Tetragonal Ba3SrCu2O4Se2 from first principles

This crystal was built from Ba2CuO2Se (P4/mmm) by replacing 25% of the Ba by Sr in an ordered pattern.

Structure relaxed by r2SCAN in a DFT program. Relaxed separately: the hybrid HSE06 and PBEsol.

Computing times, on virtual CPUs of a shared AMD EPYC server
Method | k-points | One run
r2SCAN | 6×6×6 | 1.7 min on 1 CPU
PBEsol | 6×6×6 | 61 s on 1 CPU
r2SCAN+rVV10 | 6×6×6 | 61 s on 1 CPU
HSE06 | 6×6×6 | 75 s on 8 CPUs
PBEsol+DMFT (w2dynamics) | 6×6×6 | not given
One run is the wall time to compute the 12-atom cell from scratch, at fixed geometry with those k-points, plus any analysis of its bands, orbitals and charges, which differs between methods. DMFT's k-points and times are for primitive cells, which can have fewer atoms, and one run covers its bands and all the iterations of its loop.

HSE06 tends to make a metal's bands too wide and its moments too large, so a GGA is often nearer to measurement. The density of states is a broadened average over interpolated bands, and can be 20% or more from the value at the Fermi level itself.

The crystal is tetragonal (I4mm). Its primitive cell in POSCAR format:
Ba3SrCu2O4Se2
1.0
-3.9922 3.9922 0
-3.9922 -3.9922 0
3.9922 0 7.3616
O Cu Se Sr Ba
4 2 2 1 3
Direct
0.2492 0.7559 0.0051
0.7559 0.2492 0.0051
0.7559 0.7559 0.0051
0.2492 0.2492 0.0051
0.0036 0.5036 0.0072
0.5036 0.0036 0.0072
0.2453 0.7453 0.4906
0.7453 0.2453 0.4906
0.1155 0.1155 0.231
0.6265 0.6265 0.253
0.3751 0.3751 0.7502
0.875 0.875 0.75

At 0 K, r2SCAN finds no imaginary vibration at the zone centre. Its r2SCAN energy of mixing from Ba2CuO2Se and Sr2CuO2Se in the P4/mmm structure is +6 meV/atom.

Formation energy (eV/atom): r2SCAN gives −2.028, HSE06 gives −1.828, PBEsol gives −1.850
Volume per atom (Å³): r2SCAN gives 19.55, HSE06 gives 19.51, PBEsol gives 18.95
Bulk modulus (GPa): PBEsol gives 68
Density of states within 0.4 eV of E_F (states/eV per atom): r2SCAN gives 0.35, HSE06 gives 0.24, PBEsol gives 0.38
Shear modulus (GPa): PBEsol gives 37
Debye temperature from elasticity (K): PBEsol gives 305

It has no band gap in r2SCAN, and the states at the Fermi level are mainly Se p. It has none in HSE06 either. Dynamical mean-field theory (PBEsol+DMFT in w2dynamics; U = 9.4 eV and J = 0.98 eV on Cu d; a static U of 8 eV on O p and 3 eV on Se p) describes the paramagnet at 600 K. Such results depend on U and J, and some true Mott insulators stay metals. The paramagnet is a Fermi liquid. It has a mass enhancement of 1.0 and no large unscreened d moment.